Relaxed structures: AgInS2

Films of AgInS2 with (11-20) faces were cut to different thicknesses. Each has the bulk's composition, and bare surfaces. The in-plane lattice was held at the bulk's, and all atoms relaxed.

The (11-20) surface of AgInS2 (R-3m), 3.8 Å film, relaxed in PBE (VASP):
8
Lattice="6.8064 -0.0004 0 -2.1435 6.2596 0 0 0 14.9098" pbc="T T F"
S 1.884 1.338 5.876
S 2.779 4.921 5.876
Ag 0 0 6.19
In 3.403 0 7.314
In 2.331 3.13 7.595
Ag -1.072 3.13 8.72
S 3.851 1.791 9.033
S 0.812 4.468 9.033

The (11-20) surface of AgInS2 (R-3m), 5.7 Å film, relaxed in PBE (VASP):
12
Lattice="6.8064 -0.0004 0 -2.1435 6.2596 0 0 0 16.8197" pbc="T T F"
S 1.425 1.459 6.493
S 3.238 4.8 6.493
Ag -1.072 3.13 6.627
In 3.403 0 6.699
Ag 0 0 8.41
S 4.564 1.714 8.41
In 2.331 3.13 8.41
S 0.098 4.545 8.41
In 3.403 0 10.121
Ag -1.072 3.13 10.193
S 1.425 1.459 10.327
S 3.238 4.8 10.327

The (11-20) surface of AgInS2 (R-3m), 7.6 Å film, relaxed in PBE (VASP):
16
Lattice="6.8064 -0.0004 0 -2.1435 6.2596 0 0 0 18.7295" pbc="T T F"
S 1.879 1.343 4.39
S 2.784 4.916 4.39
Ag 0 0 4.707
In 3.403 0 5.816
In 2.331 3.13 6.115
Ag -1.072 3.13 7.211
S 3.859 1.786 7.539
S 0.804 4.473 7.539
S 1.876 1.343 11.19
S 2.787 4.916 11.19
Ag 0 0 11.519
In 3.403 0 12.614
In 2.331 3.13 12.913
Ag -1.072 3.13 14.022
S 3.855 1.786 14.34
S 0.808 4.473 14.34
